Trigonal Cd6Zn2Se5Te3 from first principles

The starting structure is that of CdSe (P6_3mc), with 3/8 of the Se replaced by Te and 1/4 of the Cd replaced by Zn in one ordered arrangement.

Method
Structure relaxed by HSE06 in the program VASP. Relaxed separately: r2SCAN (VASP) and the machine-learned potential PET-MAD-S 1.6.

Computing times, on virtual CPUs of a shared AMD EPYC server
Method | k-points | One run
HSE06 (VASP) | 3×3×1 | 5.4 min on 12 CPUs
r2SCAN (VASP) | 7×7×1 | 4.4 min on 8 CPUs
TPSSh (VASP) | 4×4×1 | 5.8 min on 16 CPUs
PET-MAD-S 1.6 | n/a | under 1 s on 1 CPU
One run is the wall time to compute the 16-atom cell from scratch, at fixed geometry with those k-points, plus any analysis of its bands, orbitals and charges, which differs between methods. Semilocal runs correct the energies, forces and stresses of HSE06 (VASP) for a coarse k-mesh, and a single run's time leaves them out.

Spin-orbit coupling is left out of the properties listed below, though the crystal holds Te. The HSE06 k-mesh is coarse, which can put its gap about 0.1 eV off. A review of the runs doubts the band gap from PBEsol (VASP), as a threshold in the analysis may have set a very small gap to zero, or decided whether a gap counts as direct.

Structure
The crystal is trigonal (P3m1). Its primitive cell in extended XYZ format, in Å:
16
Lattice="0 3.7882 2.1871 0 -3.7882 2.1871 28.7406 0 0" pbc="T T T"
Zn 3.558 0 0
Zn 25.243 0 0
Se 6.032 0 0
Se 9.561 1.263 2.187
Se 21.034 0 0
Se 27.711 0 0
Se 24.575 1.263 2.187
Cd 6.9 1.263 2.187
Cd 10.436 0 0
Cd 14.42 1.263 2.187
Cd 18.385 0 0
Cd 21.909 1.263 2.187
Cd 28.58 1.263 2.187
Te 2.679 1.263 2.187
Te 13.269 0 0
Te 17.236 1.263 2.187

Properties
Property | HSE06 | r2SCAN | PET-MAD-S 1.6
Band gap (eV) | 0.92 | 0.48 | n/a
Formation energy (eV/atom) | −0.682 | −0.663 | −0.682
Volume per atom (Å³) | 29.76 | 29.60 | 29.54
Bulk modulus (GPa) | n/a | n/a | 45
Harmonic-mean electron mass (m_e) | n/a | 0.098 | n/a

In HSE06 the valence edge is mainly Te p; the conduction edge is mainly Cd s and Se s. PBEsol in the program VASP disagrees on the band gap, giving 0.00 eV. N12 typically makes a semiconductor's gap 0.9 eV too narrow. N12 in the program VASP disagrees on the band gap, giving 0.04 eV.

Stability
At 0 K, PET-MAD-S 1.6 finds no imaginary vibration in a supercell of 64 atoms.